Relaxed structures: Na2Mn2AsSb

One point defect at a time was put into Na2Mn2AsSb: Mn vacancy; Sb vacancy; Mn-on-Sb antisite. The perfect cell has 24 atoms. Its lattice was held, and the atoms relaxed.

A neutral Mn vacancy in Na2Mn2AsSb (P4mm), 24-atom cell, spin-polarized, relaxed in PBEsol (Quantum ESPRESSO):
23
Lattice="-4.1706 4.1706 0 -4.1706 -4.1706 0 4.1706 0 14.4987" pbc="T T T"
Mn -4.171 -2.085 0.12
Mn -2.085 0 0.096
Mn -4.171 2.085 0.12
As -2.085 -2.014 1.431
As -2.085 2.014 1.431
Na -4.289 0 2.377
Na 0.118 0 2.377
Na -2.085 -2.044 4.541
Na -2.085 2.044 4.541
Sb -4.186 0 5.683
Sb 0.016 0 5.683
Mn 0 -2.085 7.348
Mn -2.085 0 7.34
Mn 0 2.085 7.348
Mn 2.085 0 7.356
As -2.085 -2.084 8.747
As -2.085 2.084 8.747
Na -4.165 0 9.796
Na -0.005 0 9.796
Na -2.085 -2.106 11.961
Na -2.085 2.106 11.961
Sb -4.131 0 13.041
Sb -0.039 0 13.041

A neutral Sb vacancy in Na2Mn2AsSb (P4mm), 24-atom cell, spin-polarized, relaxed in PBEsol (Quantum ESPRESSO):
23
Lattice="-4.1706 4.1706 0 -4.1706 -4.1706 0 4.1706 0 14.4987" pbc="T T T"
Mn -4.171 -2.094 0.14
Mn -6.265 0 0.14
Mn -2.076 0 0.14
Mn -4.171 2.094 0.14
As -2.085 -2.085 1.55
As -2.085 2.085 1.55
Na -4.171 0 2.542
Na 0 0 2.541
Na -2.085 -2.085 4.702
Na -2.085 2.085 4.702
Sb -4.171 0 5.747
Mn 0 -1.851 7.238
Mn 0 1.851 7.238
Mn -1.876 0 7.261
Mn 1.876 0 7.261
As -2.085 -2.085 8.686
As -2.085 2.085 8.686
Na -4.171 0 9.59
Na 0 0 9.778
Na -2.085 -2.085 11.856
Na -2.085 2.085 11.856
Sb -4.171 0 12.96
Sb 0 0 12.989
